Relaxed structures: GaAlSb2

Films of GaAlSb2 with (11-20) faces were cut to different thicknesses. Each has the bulk's composition, and bare surfaces. The in-plane lattice was held at the bulk's, and all atoms relaxed.

The (11-20) surface of GaAlSb2 (P3m1), 4.3 Å film, relaxed in PBEsol (VASP):
8
Lattice="7.1302 0 0 0 7.499 0 0 0 15.1649" pbc="T T F"
Sb 2.546 1.339 6.246
Sb 6.093 3.641 6.196
Ga 3.704 3.472 7.249
Al 0.135 1.546 7.301
Al 0.135 5.296 7.863
Ga 3.704 7.222 7.916
Sb 2.546 5.089 8.918
Sb 6.093 7.39 8.969

The (11-20) surface of GaAlSb2 (P3m1), 6.5 Å film, relaxed in PBEsol (VASP):
12
Lattice="7.1302 0 0 0 7.499 0 0 0 17.3298" pbc="T T F"
Sb 6.196 3.915 6.242
Sb 2.652 1.089 6.268
Al 0.171 1.648 7.001
Ga 3.745 3.363 6.977
Ga 3.404 0.16 8.665
Al 6.973 4.821 8.665
Sb 2.559 5.057 8.665
Sb 6.1 7.426 8.665
Al 0.171 1.648 10.329
Ga 3.745 3.363 10.353
Sb 2.652 1.089 11.062
Sb 6.196 3.915 11.088

The (11-20) surface of GaAlSb2 (P3m1), 8.7 Å film, relaxed in PBEsol (VASP):
16
Lattice="7.1302 0 0 0 7.499 0 0 0 19.4946" pbc="T T F"
Sb 6.209 3.868 6.201
Sb 2.661 1.131 6.292
Al 0.213 1.682 7.116
Ga 3.793 3.357 7.056
Al 7.02 4.902 8.532
Ga 3.464 0.072 8.594
Sb 2.587 5.038 8.683
Sb 6.138 7.447 8.718
Sb 2.587 1.288 10.812
Sb 6.138 3.697 10.776
Ga 3.464 3.821 10.9
Al 7.02 1.153 10.963
Al 0.213 5.431 12.379
Ga 3.793 7.107 12.438
Sb 2.661 4.881 13.203
Sb 6.209 0.119 13.294
